Relaxed structures: Ti

Biaxial strain was applied to pure Ti in the (0001) plane. Positive strain is tensile. The atoms and the rest of the lattice relaxed, so that the only stress is the imposed one.

Ti (P63/mmc), -0.8% biaxial strain in the (0001) plane, relaxed in PBEsol:
{"group": "P6_3/mmc", "cell": {"a": 2.879, "c": 4.617}, "sites": [["Ti", "2c", "1/3", "2/3", 0.25]]}

Ti (P63/mmc), -0.8% biaxial strain in the (0001) plane, relaxed in r2SCAN:
{"group": "P6_3/mmc", "cell": {"a": 2.911, "c": 4.669}, "sites": [["Ti", "2c", "1/3", "2/3", 0.25]]}

Ti (P63/mmc), -1.6% biaxial strain in the (0001) plane, relaxed in PBEsol:
{"group": "P6_3/mmc", "cell": {"a": 2.856, "c": 4.651}, "sites": [["Ti", "2c", "1/3", "2/3", 0.25]]}

Ti (P63/mmc), -1.6% biaxial strain in the (0001) plane, relaxed in r2SCAN:
{"group": "P6_3/mmc", "cell": {"a": 2.888, "c": 4.697}, "sites": [["Ti", "2c", "1/3", "2/3", 0.25]]}

Ti (P63/mmc), -2.4% biaxial strain in the (0001) plane, relaxed in PBEsol:
{"group": "P6_3/mmc", "cell": {"a": 2.832, "c": 4.686}, "sites": [["Ti", "2c", "1/3", "2/3", 0.25]]}

Ti (P63/mmc), -2.4% biaxial strain in the (0001) plane, relaxed in r2SCAN:
{"group": "P6_3/mmc", "cell": {"a": 2.864, "c": 4.726}, "sites": [["Ti", "2c", "1/3", "2/3", 0.25]]}

Ti (P63/mmc), -2.4% biaxial strain in the (0001) plane, other dimensions held, relaxed in PBEsol:
{"group": "P6_3/mmc", "cell": {"a": 2.832, "c": 4.586}, "sites": [["Ti", "2c", "1/3", "2/3", 0.25]]}

Ti (P63/mmc), -2.4% biaxial strain in the (0001) plane, other dimensions held, relaxed in r2SCAN:
{"group": "P6_3/mmc", "cell": {"a": 2.864, "c": 4.641}, "sites": [["Ti", "2c", "1/3", "2/3", 0.25]]}
